Crystal record: SrMg2InZn (I4mm)

This crystal was derived from SrMg2InSn (I4mm) by replacing Sn by Zn.

Our DFT code relaxed the cell in r2SCAN, with our DFT code's soft PAW datasets, plane waves to 500 eV, Gaussian smearing of 0.1 eV. A copy was also relaxed with PBEsol (our DFT code).

Computing times, on virtual CPUs of a shared AMD EPYC server
Method | k-points | One run
r2SCAN (our DFT code) | 8×8×8 | 55 s on 1 CPU
PBEsol (our DFT code) | 8×8×8 | 38 s on 1 CPU
MS-B86bl (VASP) | 8×8×8 | not given
SCAN (VASP) | 8×8×8 | not given
HSE06 (our DFT code) | 7×7×7 | 62 s on 4 CPUs
One run is the wall time to compute the 5-atom cell from scratch, at fixed geometry with those k-points, plus any analysis of its bands, orbitals and charges, which differs between methods.

The plasma energy is the unscreened one, from the bands' slopes on the Fermi surface, which was sampled on a fine grid of its own, and not on the k-mesh. It is not the plasmon's energy, which is shifted by transitions between bands. Among metals that have been measured, Drude fits to optical data mostly come within 10% of such values for simple and noble metals. They are up to about 40% lower for transition metals and their compounds, and lower still for strongly correlated ones. The mean over directions is a root mean square. The product ρλ of resistivity and mean free path follows from the Fermi surface alone, which was sampled on a fine grid of its own, and not on the k-mesh. It assumes one mean free path λ for all electrons, and gives neither ρ nor λ by itself. The smaller it is, the less resistivity a thin film's or wire's surfaces add. As a guide to real films it is rough: among metals that have been measured, fits to resistivity against thickness match it for some, and are larger for most, at times tenfold. The mean over directions is a harmonic one.

data_SrMg2InZn
_symmetry_space_group_name_H-M 'I4mm'
_symmetry_Int_Tables_number 107
_cell_length_a 4.568
_cell_length_b 4.568
_cell_length_c 12.469
_cell_angle_alpha 90
_cell_angle_beta 90
_cell_angle_gamma 90
loop_
_atom_site_label
_atom_site_fract_x
_atom_site_fract_y
_atom_site_fract_z
Mg1 0 0.5 0.257
Sr1 0 0 0.9963
In1 0 0 0.6051
Zn1 0 0 0.3891

Method | Formation energy (eV/atom) | Volume per atom (Å³) | Drude plasma energy (mean over directions), in eV | Resistivity times mean free path, ρλ (mean over directions), in 10⁻¹⁶ Ω m²
r2SCAN | −0.271 | 26.02 | 6.00 | 10.7
PBEsol | −0.229 | 25.34 | 5.97 | 10.7

It has no band gap in r2SCAN. It has none in HSE06 either. Local-orbital optB88-vdW in the program CP2K has no result, as it failed a test of convergence.

At 0 K, PBEsol in the program VASP finds no imaginary vibration at the zone centre.